Ta5Pb (Cmmm)

Ta5Pb was built from Nb5Sn (Cmmm) by replacing Sn by Pb, then replacing Nb by Ta.

Method
We optimised the atoms and lattice with plane-wave r2SCAN in our DFT code, keeping the symmetry. For comparison we relaxed it with the hybrid HSE06 (our DFT code), PBEsol (our DFT code) and the machine-learned potential PET-MAD-S 1.6.

Computing times, on virtual CPUs of a shared AMD EPYC server
Method | k-points | One run
r2SCAN (our DFT code) | 8×8×10 | 70 s on 1 CPU
r2SCAN (VASP) | 8×8×10 | not given
PBEsol (our DFT code) | 8×8×10 | 41 s on 1 CPU
r2SCAN+SOC (our DFT code) | 8×8×10 | 97 s on 2 CPUs
TM (VASP) | 8×8×10 | not given
HSE06 (our DFT code) | 7×7×8 | 50 s on 6 CPUs
HSEsol (our DFT code) | 7×7×8 | 46 s on 6 CPUs
PET-MAD-S 1.6 | n/a | under 1 s on 1 CPU
One run is the wall time to compute the 6-atom cell from scratch, at fixed geometry with those k-points, plus any analysis of its bands, orbitals and charges, which differs between methods.

HSE06 tends to make a metal's bands too wide and its moments too large, so a GGA is often nearer to measurement. The density of states is a broadened average over interpolated bands, and can be 20% or more from the value at the Fermi level itself.

Structure
The crystal is orthorhombic, Cmmm (No. 65), with a = 4.659 Å, b = 13.791 Å, c = 3.509 Å. Its sites are Ta 2a (0, 0, 0), 4i (0, 0.3240, 0), 4j (0, 0.1628, 1/2); Pb 2c (0, 1/2, 1/2).

Stability
At 0 K, PBEsol finds no imaginary vibration at the zone centre. In r2SCAN it is unstable against its elements.

Properties
Property | r2SCAN | HSE06 | PBEsol | PET-MAD-S 1.6
Formation energy (eV/atom) | 0.127 | 0.078 | 0.147 | 0.139
Volume per atom (Å³) | 18.79 | 18.77 | 18.43 | 18.75
Bulk modulus (GPa) | n/a | 191 | 189 | 161
Density of states at E_F (states/eV per atom) | 0.63 | 0.47 | 0.72 | n/a
Shear modulus (GPa) | n/a | 77 | 65 | 55
Debye temperature from elasticity (K) | n/a | 272 | 251 | 230
Highest phonon at Γ (cm⁻¹) | n/a | 191 | 192 | 185

It has no band gap in r2SCAN, and the states at the Fermi level are mainly Ta d. It has none in HSE06 or HSEsol either.